Relaxed structures: YAlGeO5

Shear strain was applied to YAlGeO5 between [100] and [001]. The strain is the decrease of the right angle between them, in hundredths of a radian. Only the atoms relaxed in the strained cells.

YAlGeO5 (Pbam), +1.12% shear strain between [100] and [001], relaxed in r2SCAN (VASP):
{"group": "P2_1/c", "cell": {"a": 5.614, "b": 8.336, "c": 7.247, "beta": 90.64}, "sites": [["Al", "4e", 0.2497, 0.5003, 0.5003], ["Ge", "4e", 0.4998, 0.1442, 0.3805], ["O", "4e", 0.0012, 0.0535, 0.1613], ["O", "4e", 0.2542, 0.2121, 0.8944], ["O", "4e", 0.2543, 0.7121, 0.606], ["O", "4e", 0.2858, 0.0001, 0.4994], ["O", "4e", 0.499, 0.5692, 0.3462], ["Y", "4e", 0.0001, 0.1738, 0.6429]]}

YAlGeO5 (Pbam), +1.12% shear strain between [100] and [001], relaxed in PBEsol (VASP):
{"group": "P2_1/c", "cell": {"a": 5.616, "b": 8.324, "c": 7.23, "beta": 90.64}, "sites": [["Al", "4e", 0.249, 0.5003, 0.5003], ["Ge", "4e", 0.4997, 0.1448, 0.3805], ["O", "4e", 0.0012, 0.0539, 0.163], ["O", "4e", 0.2519, 0.2123, 0.8937], ["O", "4e", 0.252, 0.7123, 0.6066], ["O", "4e", 0.2846, 0.0001, 0.4994], ["O", "4e", 0.499, 0.5702, 0.3471], ["Y", "4e", 0, 0.1738, 0.642]]}

YAlGeO5 (Pbam), +2.25% shear strain between [100] and [001], relaxed in r2SCAN (VASP):
{"group": "P2_1/c", "cell": {"a": 5.615, "b": 8.336, "c": 7.248, "beta": 91.29}, "sites": [["Al", "4e", 0.2497, 0.5006, 0.5006], ["Ge", "4e", 0.4995, 0.1442, 0.3804], ["O", "4e", 0.0024, 0.0535, 0.1613], ["O", "4e", 0.2543, 0.2122, 0.8945], ["O", "4e", 0.2543, 0.7121, 0.6061], ["O", "4e", 0.2858, 0.0002, 0.4987], ["O", "4e", 0.498, 0.5692, 0.3462], ["Y", "4e", 0.0002, 0.1738, 0.6428]]}

YAlGeO5 (Pbam), +2.25% shear strain between [100] and [001], relaxed in PBEsol (VASP):
{"group": "P2_1/c", "cell": {"a": 5.616, "b": 8.324, "c": 7.23, "beta": 91.29}, "sites": [["Al", "4e", 0.249, 0.5006, 0.5005], ["Ge", "4e", 0.4994, 0.1448, 0.3805], ["O", "4e", 0.0025, 0.0539, 0.163], ["O", "4e", 0.2519, 0.2123, 0.8939], ["O", "4e", 0.2521, 0.7123, 0.6067], ["O", "4e", 0.2846, 0.0002, 0.4988], ["O", "4e", 0.4979, 0.5701, 0.347], ["Y", "4e", 0, 0.1738, 0.642]]}

YAlGeO5 (Pbam), +3.38% shear strain between [100] and [001], relaxed in r2SCAN (VASP):
{"group": "P2_1/c", "cell": {"a": 5.615, "b": 8.336, "c": 7.248, "beta": 91.94}, "sites": [["Al", "4e", 0.2497, 0.5008, 0.5008], ["Ge", "4e", 0.4992, 0.1442, 0.3804], ["O", "4e", 0.0037, 0.0535, 0.1613], ["O", "4e", 0.2543, 0.2122, 0.8948], ["O", "4e", 0.2545, 0.7121, 0.6062], ["O", "4e", 0.2858, 0.0002, 0.4981], ["O", "4e", 0.497, 0.5691, 0.3461], ["Y", "4e", 0.0002, 0.1738, 0.6428]]}

YAlGeO5 (Pbam), +3.38% shear strain between [100] and [001], relaxed in PBEsol (VASP):
{"group": "P2_1/c", "cell": {"a": 5.617, "b": 8.324, "c": 7.231, "beta": 91.94}, "sites": [["Al", "4e", 0.249, 0.5008, 0.5008], ["Ge", "4e", 0.4991, 0.1448, 0.3804], ["O", "4e", 0.0038, 0.0538, 0.163], ["O", "4e", 0.2519, 0.2124, 0.8942], ["O", "4e", 0.2523, 0.7123, 0.6069], ["O", "4e", 0.2846, 0.0003, 0.4981], ["O", "4e", 0.4969, 0.57, 0.3469], ["Y", "4e", 0.0001, 0.1738, 0.642]]}
